Computed properties of Ga6N3P2As (C222)

The starting structure is that of GaP (F-43m), with 1/2 of the P replaced by N and 1/6 of the P replaced by As in one ordered arrangement.

Method
Our DFT code relaxed the cell in r2SCAN, with our DFT code's soft PAW datasets, plane waves to 500 eV, Gaussian smearing of 0.02 eV. A copy was also relaxed with PBEsol (our DFT code), the machine-learned potential MACE-MPA-0 and the hybrid HSE06 (our DFT code).

Computing times, on virtual CPUs of a shared AMD EPYC server
Method | k-points | One run
r2SCAN (our DFT code) | 5×5×5 | 90 s on 1 CPU
r2SCAN (VASP) | 5×5×5 | not given
PBEsol (our DFT code) | 5×5×5 | 59 s on 1 CPU
r2SCAN+D4 (our DFT code) | 5×5×5 | 44 s on 1 CPU
MVS (VASP) | 5×5×5 | not given
HISS (our DFT code) | 3×3×3 | 84 s on 1 CPU
HSE06 (our DFT code) | 3×3×3 | 76 s on 1 CPU
MACE-MPA-0 | n/a | under 1 s on 1 CPU
One run is the wall time to compute the 12-atom cell from scratch, at fixed geometry with those k-points, plus any analysis of its bands, orbitals and charges, which differs between methods. Semilocal runs correct the energies, forces and stresses of HISS (our DFT code) and HSE06 (our DFT code) for a coarse k-mesh, and a single run's time leaves them out.

The formation energy's elemental references include orthorhombic P. The hardness isn't simulated, but is estimated as 0.151 times the shear modulus, by Teter's empirical rule. In tests on known covalent crystals, that was typically within 20% of the measured hardness, and at times 50% off. It leaves out the hardening of real samples by alloying, dopants and other defects.

Structure
Orthorhombic, C222 (No. 21), with a = 5.031 Å, b = 14.833 Å, c = 5.012 Å
N 4h (0, 0.3356, 1/2), 2b (0, 1/2, 0)
P 4g (0, 0.1721, 0)
Ga 8l (0.303, 0.0855, 0.235), 4k (1/4, 1/4, 0.684)
As 2d (0, 0, 1/2)

Properties
Property | r2SCAN | PBEsol | MACE-MPA-0 | HSE06
Formation energy (eV/atom) | −0.376 | −0.304 | −0.232 | −0.321
Bulk modulus (GPa) | n/a | 118 | 70 | n/a
Vickers hardness estimate (GPa) | n/a | 10.2 | 5.4 | n/a
Shear modulus (GPa) | n/a | 67 | 36 | n/a

Stability
At 0 K, PBEsol finds no imaginary vibration at the zone centre.